Relaxed structures: Sc8Hf2Zr

Films of Sc8Hf2Zr were cut with (001), (100) or (110) faces. Each has the bulk's composition, and bare surfaces. Indices refer to the conventional cell of the ordered crystal (C2/m). The in-plane lattice was held at the bulk's, and all atoms relaxed.

The (001) surface of Sc8Hf2Zr (P-1), 13.7 Å film, relaxed in r2SCAN:
22
Lattice="8.6378 0.0054 0 -1.207 4.3985 0 0 0 26.0745" pbc="T T F"
Sc 1.968 0.537 6.551
Sc 5.46 1.496 6.919
Hf -0.065 2.344 7.94
Sc 2.841 3.142 8.258
Sc 6.177 4.057 8.786
Zr 1.71 0.466 9.563
Sc 4.801 1.315 10.061
Sc 7.976 2.186 10.846
Hf 2.358 3.009 11.487
Sc 5.412 3.847 12.012
Sc 1.22 0.332 12.841
Sc 4.19 1.147 13.234
Sc 7.428 2.036 14.062
Hf 1.845 2.868 14.587
Sc 4.864 3.697 15.229
Sc 0.609 0.164 16.013
Zr 3.7 1.013 16.511
Sc 6.664 1.826 17.288
Sc 1.362 2.736 17.817
Hf 4.268 3.533 18.134
Sc 7.381 4.387 19.156
Sc 3.442 0.942 19.523

The (001) surface of Sc8Hf2Zr (P-1), 13.7 Å film, relaxed in PBEsol:
22
Lattice="8.4711 0.0014 0 -1.1856 4.3224 0 0 0 26.0745" pbc="T T F"
Sc 1.969 0.538 6.645
Sc 5.393 1.478 7.027
Hf -0.047 2.308 8.021
Sc 2.823 3.096 8.343
Sc 6.062 3.985 8.881
Zr 1.703 0.465 9.632
Sc 4.715 1.292 10.135
Sc 7.821 2.144 10.881
Hf 2.321 2.959 11.496
Sc 5.325 3.783 12.038
Sc 1.191 0.324 12.823
Sc 4.114 1.127 13.252
Sc 7.265 1.992 14.036
Hf 1.798 2.815 14.578
Sc 4.77 3.631 15.193
Sc 0.589 0.159 15.94
Zr 3.602 0.986 16.442
Sc 6.528 1.789 17.193
Sc 1.296 2.677 17.732
Hf 4.166 3.465 18.054
Sc 7.197 4.297 19.048
Sc 3.336 0.913 19.43

The (100) surface of Sc8Hf2Zr (P-1), 15.8 Å film, relaxed in r2SCAN:
22
Lattice="7.2272 0.0001 0 -0.0009 4.5611 0 0 0 27.9828" pbc="T T F"
Sc 1.387 4.56 6.523
Sc 6.522 2.28 7.248
Sc 4.399 4.56 7.985
Sc 2.166 2.28 8.576
Hf 0.032 4.56 9.19
Zr 5.062 2.28 9.982
Hf 2.917 4.56 10.673
Sc 0.771 2.279 11.368
Sc 5.78 4.56 12.057
Sc 3.629 2.279 12.816
Sc 1.499 4.56 13.604
Sc 6.516 2.279 14.379
Sc 4.386 4.56 15.167
Sc 2.235 2.279 15.926
Sc 0.017 4.56 16.615
Hf 5.098 2.279 17.31
Zr 2.953 4.56 18.001
Hf 0.756 2.279 18.793
Sc 5.849 4.56 19.407
Sc 3.616 2.279 19.998
Sc 1.493 4.56 20.734
Sc 6.628 2.279 21.459

The (100) surface of Sc8Hf2Zr (P-1), 15.8 Å film, relaxed in PBEsol:
22
Lattice="7.1012 0.0007 0 -0.0006 4.4821 0 0 0 27.9828" pbc="T T F"
Sc 1.384 4.481 6.631
Sc 6.42 2.24 7.354
Sc 4.331 4.481 8.074
Sc 2.145 2.24 8.671
Hf 0.046 4.481 9.286
Zr 4.995 2.24 10.048
Hf 2.885 4.481 10.738
Sc 0.769 2.24 11.415
Sc 5.693 4.481 12.1
Sc 3.572 2.24 12.842
Sc 1.472 4.481 13.61
Sc 6.404 2.24 14.373
Sc 4.304 4.481 15.14
Sc 2.183 2.24 15.883
Sc 0.006 4.481 16.568
Hf 4.991 2.24 17.245
Zr 2.881 4.481 17.935
Hf 0.728 2.24 18.697
Sc 5.731 4.481 19.312
Sc 3.545 2.24 19.909
Sc 1.456 4.481 20.628
Sc 6.492 2.24 21.351

The (110) surface of Sc8Hf2Zr (P-1), 8.6 Å film, relaxed in r2SCAN:
22
Lattice="7.2272 -0.0065 0 -2.1539 8.3651 0 0 0 21.2479" pbc="T T F"
Hf 0.003 8.253 6.769
Sc 4.477 6.941 6.939
Sc 1.327 5.596 7.283
Sc 5.771 3.895 7.682
Sc 2.786 2.612 8.118
Zr 0.132 1.152 8.572
Sc 2.175 8.253 8.836
Sc -0.697 6.798 9.243
Sc 3.568 5.318 9.489
Sc 0.678 3.866 10.033
Hf 5.027 2.57 10.427
Hf 2.193 1.169 10.821
Sc 4.389 8.238 11.214
Sc 1.498 6.786 11.759
Sc 5.764 5.305 12.005
Sc 2.892 3.851 12.412
Zr -0.139 2.593 12.676
Sc 4.434 1.127 13.13
Sc -0.704 8.209 13.566
Sc 3.74 6.508 13.965
Sc 0.59 5.163 14.309
Hf 5.063 3.85 14.479

The (110) surface of Sc8Hf2Zr (P-1), 8.6 Å film, relaxed in PBEsol:
22
Lattice="7.1012 0.0003 0 -2.1087 8.2045 0 0 0 21.2479" pbc="T T F"
Hf -0.005 8.081 6.826
Sc 4.367 6.854 6.981
Sc 1.333 5.459 7.33
Sc 5.675 3.846 7.7
Sc 2.756 2.542 8.156
Zr 0.107 1.133 8.616
Sc 2.143 8.077 8.883
Sc -0.691 6.649 9.259
Sc 3.525 5.224 9.519
Sc 0.674 3.816 10.019
Hf 4.94 2.53 10.418
Hf 2.158 1.144 10.83
Sc 4.316 8.063 11.229
Sc 1.464 6.655 11.728
Sc 5.681 5.23 11.989
Sc 2.847 3.802 12.364
Zr -0.11 2.541 12.632
Sc 4.342 1.132 13.092
Sc -0.685 8.033 13.547
Sc 3.656 6.42 13.918
Sc 0.623 5.025 14.266
Hf 4.995 3.798 14.421
